Crystal record: Ag2CdGeSeS3 (Cm)

This crystal was derived from Ag2CdGeS4 (I-42m) by replacing 25% of the S by Se in an ordered pattern.

How was it computed?
We optimised the atoms and lattice with plane-wave r2SCAN in our DFT code, keeping the symmetry. We then ran the hybrid HSE06 (VASP) on the result. For comparison we relaxed it with PBEsol (our DFT code).

Computing times, on virtual CPUs of a shared Intel Xeon server
Method | k-points | One run
r2SCAN (our DFT code) | 7×7×7 | 5.1 min on 4 CPUs
PBEsol (our DFT code) | 7×7×7 | 3 min on 2 CPUs
TASK (GPAW) | 7×7×7 | not given
HSE06 (VASP) | 3×3×3 | not given
One run is the wall time to compute the 8-atom cell from scratch, at fixed geometry with those k-points, plus any analysis of its bands, orbitals and charges, which differs between methods. Semilocal runs correct the energies, forces and stresses of HSE06 (VASP) for a coarse k-mesh, and a single run's time leaves them out.

The formation energy's elemental references include the S8 molecule. The HSE06 k-mesh is coarse, which can put its gap about 0.05 eV off.

Where are the atoms?
data_Ag2CdGeSeS3
_symmetry_space_group_name_H-M 'Cm'
_symmetry_Int_Tables_number 8
_cell_length_a 8.085
_cell_length_b 7.96
_cell_length_c 7.131
_cell_angle_alpha 90
_cell_angle_beta 124.01
_cell_angle_gamma 90
loop_
_atom_site_label
_atom_site_fract_x
_atom_site_fract_y
_atom_site_fract_z
Se1 0.8448 0 0.2448
S1 0.3843 0.2245 0.765
S2 0.3772 0 0.2158
Ge1 0.492 0 0.9944
Ag1 0.0117 0.2712 0.5104
Cd1 0.9941 0 0.9942

Cd has 3 S at 2.57 to 2.58 and 1 Se at 2.66 Å; Ag has 3 S at 2.52 to 2.54 and 1 Se at 2.68 Å; Ge has 3 S at 2.23 to 2.24 and 1 Se at 2.37 Å.

What does the calculation predict?
Property | r2SCAN | HSE06 | PBEsol
Band gap (eV) | 0.77 | 1.44 | 0.25
Formation energy (eV/atom) | −0.430 | n/a | −0.324
Volume per atom (Å³) | 23.78 | n/a | 23.05
Harmonic-mean electron mass (m_e) | 0.135 | n/a | n/a

In r2SCAN the gap is direct; the valence edge is mainly S p, Se p and Ag d.

What is known of its stability?
At 0 K, r2SCAN finds no imaginary vibration at the zone centre, though the machine-learned potential PET-MAD-S 1.6+D3(BJ) finds a vibration that is very soft or unstable.